Relaxed structures: NbNi5

In NbNi5 at 6 GPa, every Ni atom was replaced by Fe, Co or Cu. Each began in the structure of NbNi5, and the atoms and the lattice relaxed at 6 GPa within its symmetry.

NbNi5 (F-43m), at 6 GPa, relaxed in optB86b-vdW (VASP):
{"group": "F-43m", "cell": {"a": 6.493}, "sites": [["Nb", "4a", 0, 0, 0], ["Ni", "4c", 0.25, 0.25, 0.25], ["Ni", "16e", 0.1244, 0.1244, 0.6244]]}

NbFe5 (F-43m), at 6 GPa, spin-polarized, relaxed in r2SCAN (our DFT code):
{"group": "F-43m", "cell": {"a": 6.691}, "sites": [["Fe", "4c", 0.25, 0.25, 0.25], ["Fe", "16e", 0.1246, 0.1246, 0.6246], ["Nb", "4a", 0, 0, 0]]}

NbFe5 (F-43m), at 6 GPa, spin-polarized, relaxed in PBEsol (our DFT code):
{"group": "F-43m", "cell": {"a": 6.534}, "sites": [["Fe", "4c", 0.25, 0.25, 0.25], ["Fe", "16e", 0.1243, 0.1243, 0.6243], ["Nb", "4a", 0, 0, 0]]}

NbFe5 (F-43m), at 6 GPa, spin-polarized, relaxed in optB86b-vdW (VASP):
{"group": "F-43m", "cell": {"a": 6.566}, "sites": [["Fe", "4c", 0.25, 0.25, 0.25], ["Fe", "16e", 0.1244, 0.1244, 0.6244], ["Nb", "4a", 0, 0, 0]]}

NbFe5 (F-43m), at 6 GPa, spin-polarized, relaxed in r2SCAN+rVV10 (our DFT code):
{"group": "F-43m", "cell": {"a": 6.67}, "sites": [["Fe", "4c", 0.25, 0.25, 0.25], ["Fe", "16e", 0.1246, 0.1246, 0.6246], ["Nb", "4a", 0, 0, 0]]}

NbFe5 (F-43m), at 6 GPa, spin-polarized, relaxed in HSE06 (our DFT code):
{"group": "F-43m", "cell": {"a": 6.805}, "sites": [["Fe", "4c", 0.25, 0.25, 0.25], ["Fe", "16e", 0.1244, 0.1244, 0.6244], ["Nb", "4a", 0, 0, 0]]}

NbCo5 (F-43m), at 6 GPa, spin-polarized, relaxed in r2SCAN (our DFT code):
{"group": "F-43m", "cell": {"a": 6.543}, "sites": [["Co", "4c", 0.25, 0.25, 0.25], ["Co", "16e", 0.1243, 0.1243, 0.6243], ["Nb", "4a", 0, 0, 0]]}

NbCo5 (F-43m), at 6 GPa, spin-polarized, relaxed in PBEsol (our DFT code):
{"group": "F-43m", "cell": {"a": 6.457}, "sites": [["Co", "4c", 0.25, 0.25, 0.25], ["Co", "16e", 0.1241, 0.1241, 0.6241], ["Nb", "4a", 0, 0, 0]]}

NbCo5 (F-43m), at 6 GPa, spin-polarized, relaxed in optB86b-vdW (VASP):
{"group": "F-43m", "cell": {"a": 6.482}, "sites": [["Co", "4c", 0.25, 0.25, 0.25], ["Co", "16e", 0.1241, 0.1241, 0.6241], ["Nb", "4a", 0, 0, 0]]}

NbCo5 (F-43m), at 6 GPa, spin-polarized, relaxed in r2SCAN+rVV10 (our DFT code):
{"group": "F-43m", "cell": {"a": 6.525}, "sites": [["Co", "4c", 0.25, 0.25, 0.25], ["Co", "16e", 0.1243, 0.1243, 0.6243], ["Nb", "4a", 0, 0, 0]]}

NbCo5 (F-43m), at 6 GPa, spin-polarized, relaxed in HSE06 (our DFT code):
{"group": "F-43m", "cell": {"a": 6.66}, "sites": [["Co", "4c", 0.25, 0.25, 0.25], ["Co", "16e", 0.1261, 0.1261, 0.6261], ["Nb", "4a", 0, 0, 0]]}

NbCu5 (F-43m), at 6 GPa, relaxed in r2SCAN (our DFT code):
{"group": "F-43m", "cell": {"a": 6.648}, "sites": [["Cu", "4c", 0.25, 0.25, 0.25], ["Cu", "16e", 0.1246, 0.1246, 0.6246], ["Nb", "4a", 0, 0, 0]]}

NbCu5 (F-43m), at 6 GPa, relaxed in PBEsol (our DFT code):
{"group": "F-43m", "cell": {"a": 6.62}, "sites": [["Cu", "4c", 0.25, 0.25, 0.25], ["Cu", "16e", 0.1246, 0.1246, 0.6246], ["Nb", "4a", 0, 0, 0]]}

NbCu5 (F-43m), at 6 GPa, relaxed in optB86b-vdW (VASP):
{"group": "F-43m", "cell": {"a": 6.672}, "sites": [["Cu", "4c", 0.25, 0.25, 0.25], ["Cu", "16e", 0.1246, 0.1246, 0.6246], ["Nb", "4a", 0, 0, 0]]}

NbCu5 (F-43m), at 6 GPa, relaxed in r2SCAN+rVV10 (our DFT code):
{"group": "F-43m", "cell": {"a": 6.625}, "sites": [["Cu", "4c", 0.25, 0.25, 0.25], ["Cu", "16e", 0.1246, 0.1246, 0.6246], ["Nb", "4a", 0, 0, 0]]}

NbCu5 (F-43m), at 6 GPa, relaxed in HSE06 (our DFT code):
{"group": "F-43m", "cell": {"a": 6.689}, "sites": [["Cu", "4c", 0.25, 0.25, 0.25], ["Cu", "16e", 0.1246, 0.1246, 0.6246], ["Nb", "4a", 0, 0, 0]]}
